Relaxed structures: Ga3Al5As8

In Ga3Al5As8, one Ga atom in 9 (site 2 of 3) was replaced by Zn, Ge or Sn. All runs used one cell of 48 atoms, in which the atoms and the lattice relaxed.

Zn substituting for Ga (site 2 of 3) in Ga3Al5As8 (P3m1), 1 in 9, relaxed in PBE (GPAW):
{"group": "P31m", "cell": {"a": 7.006, "c": 26.75}, "sites": [["Al", "1a", 0, 0, 0.2507], ["Al", "1a", 0, 0, 0.7491], ["Al", "2b", "1/3", "2/3", 0.2502], ["Al", "2b", "1/3", "2/3", 0.7497], ["Al", "3c", 0, 0.6653, 0.3752], ["Al", "3c", 0, 0.6668, 0.1259], ["Al", "3c", 0, 0.6692, 0.6251], ["As", "1a", 0, 0, 0.0946], ["As", "1a", 0, 0, 0.3437], ["As", "1a", 0, 0, 0.5938], ["As", "1a", 0, 0, 0.8427], ["As", "2b", "1/3", "2/3", 0.0946], ["As", "2b", "1/3", "2/3", 0.3431], ["As", "2b", "1/3", "2/3", 0.5937], ["As", "2b", "1/3", "2/3", 0.8431], ["As", "3c", 0, 0.6657, 0.7185], ["As", "3c", 0, 0.6668, 0.9689], ["As", "3c", 0, 0.667, 0.2188], ["As", "3c", 0, 0.6701, 0.4678], ["Ga", "1a", 0, 0, 0.0013], ["Ga", "2b", "1/3", "2/3", 0.0012], ["Ga", "2b", "1/3", "2/3", 0.5], ["Ga", "3c", 0, 0.667, 0.8753], ["Zn", "1a", 0, 0, 0.5021]]}

Ge substituting for Ga (site 2 of 3) in Ga3Al5As8 (P3m1), 1 in 9, spin-polarized, relaxed in PBE (GPAW):
{"group": "P31m", "cell": {"a": 7.033, "c": 26.704}, "sites": [["Al", "1a", 0, 0, 0.2503], ["Al", "1a", 0, 0, 0.7498], ["Al", "2b", "1/3", "2/3", 0.2497], ["Al", "2b", "1/3", "2/3", 0.7501], ["Al", "3c", 0, 0.6651, 0.3739], ["Al", "3c", 0, 0.6659, 0.6258], ["Al", "3c", 0, 0.6668, 0.1254], ["As", "1a", 0, 0, 0.0946], ["As", "1a", 0, 0, 0.3439], ["As", "1a", 0, 0, 0.5955], ["As", "1a", 0, 0, 0.8432], ["As", "2b", "1/3", "2/3", 0.0946], ["As", "2b", "1/3", "2/3", 0.343], ["As", "2b", "1/3", "2/3", 0.5948], ["As", "2b", "1/3", "2/3", 0.8434], ["As", "3c", 0, 0.6582, 0.4673], ["As", "3c", 0, 0.6663, 0.7191], ["As", "3c", 0, 0.6667, 0.9691], ["As", "3c", 0, 0.667, 0.2188], ["Ga", "1a", 0, 0, 0.0007], ["Ga", "2b", "1/3", "2/3", 0.0007], ["Ga", "2b", "1/3", "2/3", 0.5012], ["Ga", "3c", 0, 0.6668, 0.8753], ["Ge", "1a", 0, 0, 0.4991]]}

Sn substituting for Ga (site 2 of 3) in Ga3Al5As8 (P3m1), 1 in 9, spin-polarized, relaxed in PBE (GPAW):
{"group": "P31m", "cell": {"a": 7.061, "c": 26.741}, "sites": [["Al", "1a", 0, 0, 0.2496], ["Al", "1a", 0, 0, 0.7507], ["Al", "2b", "1/3", "2/3", 0.2479], ["Al", "2b", "1/3", "2/3", 0.7518], ["Al", "3c", 0, 0.6627, 0.372], ["Al", "3c", 0, 0.6631, 0.6276], ["Al", "3c", 0, 0.6672, 0.1244], ["As", "1a", 0, 0, 0.0941], ["As", "1a", 0, 0, 0.3439], ["As", "1a", 0, 0, 0.6002], ["As", "1a", 0, 0, 0.844], ["As", "2b", "1/3", "2/3", 0.0944], ["As", "2b", "1/3", "2/3", 0.3412], ["As", "2b", "1/3", "2/3", 0.5955], ["As", "2b", "1/3", "2/3", 0.8446], ["As", "3c", 0, 0.6424, 0.4654], ["As", "3c", 0, 0.6652, 0.7205], ["As", "3c", 0, 0.6667, 0.9695], ["As", "3c", 0, 0.6678, 0.218], ["Ga", "1a", 0, 0, 0.0002], ["Ga", "2b", "1/3", "2/3", 0.0003], ["Ga", "2b", "1/3", "2/3", 0.5018], ["Ga", "3c", 0, 0.6671, 0.8758], ["Sn", "1a", 0, 0, 0.499]]}
